Relaxed structures: Ba2TlTaO6

A uniaxial stress strained Ba2TlTaO6 along [001]. Positive strain is tensile. The atoms and the rest of the lattice relaxed, so that the only stress is the imposed one.

Ba2TlTaO6 (Fm-3m), relaxed in r2SCANh (VASP):
{"group": "Fm-3m", "cell": {"a": 8.412}, "sites": [["Ba", "8c", 0.25, 0.25, 0.25], ["O", "24e", 0, 0, 0.2645], ["Ta", "4b", 0, 0, 0.5], ["Tl", "4a", 0, 0, 0]]}

Ba2TlTaO6 (Fm-3m), -1.6% uniaxial strain along [001], relaxed in HSE06 (our DFT code):
{"group": "I4/mmm", "cell": {"a": 5.976, "c": 8.273}, "sites": [["Ba", "4d", 0, 0.5, 0.25], ["O", "4e", 0, 0, 0.2623], ["O", "8h", 0.2345, 0.2345, 0.5], ["Ta", "2b", 0, 0, 0.5], ["Tl", "2a", 0, 0, 0]]}

Ba2TlTaO6 (Fm-3m), -1.6% uniaxial strain along [001], relaxed in PBEsol (our DFT code):
{"group": "I4/mmm", "cell": {"a": 5.967, "c": 8.261}, "sites": [["Ba", "4d", 0, 0.5, 0.25], ["O", "4e", 0, 0, 0.2625], ["O", "8h", 0.2346, 0.2346, 0.5], ["Ta", "2b", 0, 0, 0.5], ["Tl", "2a", 0, 0, 0]]}

Ba2TlTaO6 (Fm-3m), -1.6% uniaxial strain along [001], relaxed in r2SCAN (our DFT code):
{"group": "I4/mmm", "cell": {"a": 5.992, "c": 8.296}, "sites": [["Ba", "4d", 0, 0.5, 0.25], ["O", "4e", 0, 0, 0.2627], ["O", "8h", 0.2342, 0.2342, 0.5], ["Ta", "2b", 0, 0, 0.5], ["Tl", "2a", 0, 0, 0]]}

Ba2TlTaO6 (Fm-3m), -1.6% uniaxial strain along [001], relaxed in r2SCANh (VASP):
{"group": "I4/mmm", "cell": {"a": 5.978, "c": 8.277}, "sites": [["Ba", "4d", 0, 0.5, 0.25], ["O", "4e", 0, 0, 0.2623], ["O", "8h", 0.2346, 0.2346, 0.5], ["Ta", "2b", 0, 0, 0.5], ["Tl", "2a", 0, 0, 0]]}

Ba2TlTaO6 (Fm-3m), -0.8% uniaxial strain along [001], relaxed in HSE06 (our DFT code):
{"group": "I4/mmm", "cell": {"a": 5.96, "c": 8.34}, "sites": [["Ba", "4d", 0, 0.5, 0.25], ["O", "4e", 0, 0, 0.2634], ["O", "8h", 0.235, 0.235, 0.5], ["Ta", "2b", 0, 0, 0.5], ["Tl", "2a", 0, 0, 0]]}

Ba2TlTaO6 (Fm-3m), -0.8% uniaxial strain along [001], relaxed in PBEsol (our DFT code):
{"group": "I4/mmm", "cell": {"a": 5.951, "c": 8.329}, "sites": [["Ba", "4d", 0, 0.5, 0.25], ["O", "4e", 0, 0, 0.2635], ["O", "8h", 0.2351, 0.2351, 0.5], ["Ta", "2b", 0, 0, 0.5], ["Tl", "2a", 0, 0, 0]]}

Ba2TlTaO6 (Fm-3m), -0.8% uniaxial strain along [001], relaxed in r2SCAN (our DFT code):
{"group": "I4/mmm", "cell": {"a": 5.976, "c": 8.364}, "sites": [["Ba", "4d", 0, 0.5, 0.25], ["O", "4e", 0, 0, 0.2638], ["O", "8h", 0.2347, 0.2347, 0.5], ["Ta", "2b", 0, 0, 0.5], ["Tl", "2a", 0, 0, 0]]}

Ba2TlTaO6 (Fm-3m), -0.8% uniaxial strain along [001], relaxed in r2SCANh (VASP):
{"group": "I4/mmm", "cell": {"a": 5.963, "c": 8.344}, "sites": [["Ba", "4d", 0, 0.5, 0.25], ["O", "4e", 0, 0, 0.2634], ["O", "8h", 0.235, 0.235, 0.5], ["Ta", "2b", 0, 0, 0.5], ["Tl", "2a", 0, 0, 0]]}

Ba2TlTaO6 (Fm-3m), +0.8% uniaxial strain along [001], relaxed in HSE06 (our DFT code):
{"group": "I4/mmm", "cell": {"a": 5.931, "c": 8.475}, "sites": [["Ba", "4d", 0, 0.5, 0.25], ["O", "4e", 0, 0, 0.2657], ["O", "8h", 0.2359, 0.2359, 0.5], ["Ta", "2b", 0, 0, 0.5], ["Tl", "2a", 0, 0, 0]]}

Ba2TlTaO6 (Fm-3m), +0.8% uniaxial strain along [001], relaxed in PBEsol (our DFT code):
{"group": "I4/mmm", "cell": {"a": 5.923, "c": 8.463}, "sites": [["Ba", "4d", 0, 0.5, 0.25], ["O", "4e", 0, 0, 0.2656], ["O", "8h", 0.2358, 0.2358, 0.5], ["Ta", "2b", 0, 0, 0.5], ["Tl", "2a", 0, 0, 0]]}

Ba2TlTaO6 (Fm-3m), +0.8% uniaxial strain along [001], relaxed in r2SCAN (our DFT code):
{"group": "I4/mmm", "cell": {"a": 5.948, "c": 8.499}, "sites": [["Ba", "4d", 0, 0.5, 0.25], ["O", "4e", 0, 0, 0.266], ["O", "8h", 0.2355, 0.2355, 0.5], ["Ta", "2b", 0, 0, 0.5], ["Tl", "2a", 0, 0, 0]]}

Ba2TlTaO6 (Fm-3m), +0.8% uniaxial strain along [001], relaxed in r2SCANh (VASP):
{"group": "I4/mmm", "cell": {"a": 5.934, "c": 8.479}, "sites": [["Ba", "4d", 0, 0.5, 0.25], ["O", "4e", 0, 0, 0.2657], ["O", "8h", 0.2359, 0.2359, 0.5], ["Ta", "2b", 0, 0, 0.5], ["Tl", "2a", 0, 0, 0]]}

Ba2TlTaO6 (Fm-3m), +1.6% uniaxial strain along [001], relaxed in HSE06 (our DFT code):
{"group": "I4/mmm", "cell": {"a": 5.917, "c": 8.542}, "sites": [["Ba", "4d", 0, 0.5, 0.25], ["O", "4e", 0, 0, 0.2669], ["O", "8h", 0.2363, 0.2363, 0.5], ["Ta", "2b", 0, 0, 0.5], ["Tl", "2a", 0, 0, 0]]}

Ba2TlTaO6 (Fm-3m), +1.6% uniaxial strain along [001], relaxed in PBEsol (our DFT code):
{"group": "I4/mmm", "cell": {"a": 5.91, "c": 8.53}, "sites": [["Ba", "4d", 0, 0.5, 0.25], ["O", "4e", 0, 0, 0.2667], ["O", "8h", 0.2362, 0.2362, 0.5], ["Ta", "2b", 0, 0, 0.5], ["Tl", "2a", 0, 0, 0]]}

Ba2TlTaO6 (Fm-3m), +1.6% uniaxial strain along [001], relaxed in r2SCAN (our DFT code):
{"group": "I4/mmm", "cell": {"a": 5.934, "c": 8.566}, "sites": [["Ba", "4d", 0, 0.5, 0.25], ["O", "4e", 0, 0, 0.2671], ["O", "8h", 0.2359, 0.2359, 0.5], ["Ta", "2b", 0, 0, 0.5], ["Tl", "2a", 0, 0, 0]]}

Ba2TlTaO6 (Fm-3m), +1.6% uniaxial strain along [001], relaxed in r2SCANh (VASP):
{"group": "I4/mmm", "cell": {"a": 5.921, "c": 8.546}, "sites": [["Ba", "4d", 0, 0.5, 0.25], ["O", "4e", 0, 0, 0.2668], ["O", "8h", 0.2363, 0.2363, 0.5], ["Ta", "2b", 0, 0, 0.5], ["Tl", "2a", 0, 0, 0]]}

Ba2TlTaO6 (Fm-3m), +1.6% uniaxial strain along [001], other dimensions held, relaxed in HSE06 (our DFT code):
{"group": "I4/mmm", "cell": {"a": 5.945, "c": 8.542}, "sites": [["Ba", "4d", 0, 0.5, 0.25], ["O", "4e", 0, 0, 0.2667], ["O", "8h", 0.2358, 0.2358, 0.5], ["Ta", "2b", 0, 0, 0.5], ["Tl", "2a", 0, 0, 0]]}

Ba2TlTaO6 (Fm-3m), +1.6% uniaxial strain along [001], other dimensions held, relaxed in PBEsol (our DFT code):
{"group": "I4/mmm", "cell": {"a": 5.937, "c": 8.53}, "sites": [["Ba", "4d", 0, 0.5, 0.25], ["O", "4e", 0, 0, 0.2665], ["O", "8h", 0.2357, 0.2357, 0.5], ["Ta", "2b", 0, 0, 0.5], ["Tl", "2a", 0, 0, 0]]}

Ba2TlTaO6 (Fm-3m), +1.6% uniaxial strain along [001], other dimensions held, relaxed in r2SCAN (our DFT code):
{"group": "I4/mmm", "cell": {"a": 5.962, "c": 8.566}, "sites": [["Ba", "4d", 0, 0.5, 0.25], ["O", "4e", 0, 0, 0.267], ["O", "8h", 0.2355, 0.2355, 0.5], ["Ta", "2b", 0, 0, 0.5], ["Tl", "2a", 0, 0, 0]]}

Ba2TlTaO6 (Fm-3m), +1.6% uniaxial strain along [001], other dimensions held, relaxed in r2SCANh (VASP):
{"group": "I4/mmm", "cell": {"a": 5.948, "c": 8.546}, "sites": [["Ba", "4d", 0, 0.5, 0.25], ["O", "4e", 0, 0, 0.2666], ["O", "8h", 0.2358, 0.2358, 0.5], ["Ta", "2b", 0, 0, 0.5], ["Tl", "2a", 0, 0, 0]]}
